Relaxed structures: Pd2SnGe

In Pd2SnGe, a fraction x of the Sn atoms was replaced by Pb. Every composition used one cell of 16 atoms with 4 of these sites, and the atoms and the lattice relaxed.

Pd2SnGe (Pmn21), relaxed in LDA (VASP):
{"group": "Pmn2_1", "cell": {"a": 3.546, "b": 6.142, "c": 6.242}, "sites": [["Ge", "2a", 0, 0.4357, 0.0803], ["Pd", "2a", 0, 0.2819, 0.6877], ["Pd", "2a", 0, 0.734, 0.812], ["Sn", "2a", 0, 0.9458, 0.42]]}

Pd2SnGe (Pmn21), relaxed in PBE (SIESTA):
{"group": "Pmn2_1", "cell": {"a": 3.615, "b": 6.329, "c": 6.465}, "sites": [["Ge", "2a", 0, 0.4367, 0.0785], ["Pd", "2a", 0, 0.2816, 0.6876], ["Pd", "2a", 0, 0.7333, 0.8118], ["Sn", "2a", 0, 0.9459, 0.4221]]}

Pd8Sn3PbGe4 (Cm), relaxed in PBE (SIESTA):
{"group": "Cm", "cell": {"a": 12.837, "b": 7.222, "c": 9.116, "beta": 134.73}, "sites": [["Ge", "2a", 0.1725, 0.5, 0.9209], ["Ge", "2a", 0.1869, 0, 0.9237], ["Ge", "4b", 0.4915, 0.2503, 0.4205], ["Pb", "2a", 0.2653, 0, 0.5817], ["Pd", "2a", 0.2929, 0.5, 0.3089], ["Pd", "2a", 0.2993, 0, 0.3059], ["Pd", "2a", 0.4536, 0.5, 0.1857], ["Pd", "2a", 0.4644, 0, 0.1889], ["Pd", "4b", 0.2644, 0.2628, 0.8167], ["Pd", "4b", 0.4819, 0.2624, 0.6901], ["Sn", "2a", 0.2623, 0.5, 0.5772], ["Sn", "4b", 0.0636, 0.2441, 0.0763]]}

Pd4SnPbGe2 (Cc), relaxed in PBE (SIESTA):
{"group": "Cc", "cell": {"a": 7.22, "b": 13.026, "c": 7.419, "beta": 119.1}, "sites": [["Ge", "4a", 0.2891, 0.4762, 0.0771], ["Ge", "4a", 0.2891, 0.0384, 0.5793], ["Pb", "4a", 0.4536, 0.2742, 0.9201], ["Pd", "4a", 0.08, 0.4, 0.6908], ["Pd", "4a", 0.1081, 0.108, 0.1871], ["Pd", "4a", 0.1449, 0.1073, 0.8134], ["Pd", "4a", 0.1677, 0.3832, 0.3079], ["Sn", "4a", 0.4675, 0.2259, 0.4243]]}

Pd8SnPb3Ge4 (Cm), relaxed in PBE (SIESTA):
{"group": "Cm", "cell": {"a": 12.976, "b": 7.208, "c": 9.26, "beta": 134.44}, "sites": [["Ge", "2a", 0.252, 0, 0.4233], ["Ge", "2a", 0.2663, 0.5, 0.4533], ["Ge", "4b", 0.0701, 0.2491, 0.5632], ["Pb", "2a", 0.1868, 0, 0.9525], ["Pb", "4b", 0.4841, 0.2443, 0.0471], ["Pd", "2a", 0.2608, 0, 0.7083], ["Pd", "2a", 0.2672, 0.5, 0.727], ["Pd", "2a", 0.4862, 0.5, 0.2905], ["Pd", "2a", 0.4951, 0, 0.3053], ["Pd", "4b", 0.2959, 0.263, 0.2784], ["Pd", "4b", 0.4477, 0.2336, 0.704], ["Sn", "2a", 0.19, 0.5, 0.9544]]}

Pd2PbGe (Pmn21), relaxed in LDA (VASP):
{"group": "Pmn2_1", "cell": {"a": 3.538, "b": 6.419, "c": 6.272}, "sites": [["Ge", "2a", 0, 0.563, 0.4196], ["Pb", "2a", 0, 0.0471, 0.0803], ["Pd", "2a", 0, 0.2801, 0.6871], ["Pd", "2a", 0, 0.7022, 0.813]]}

Pd2PbGe (Pmn21), relaxed in PBE (SIESTA):
{"group": "Pmn2_1", "cell": {"a": 3.592, "b": 6.734, "c": 6.483}, "sites": [["Ge", "2a", 0, 0.4361, 0.9225], ["Pb", "2a", 0, 0.9552, 0.5774], ["Pd", "2a", 0, 0.3032, 0.3134], ["Pd", "2a", 0, 0.7152, 0.1866]]}
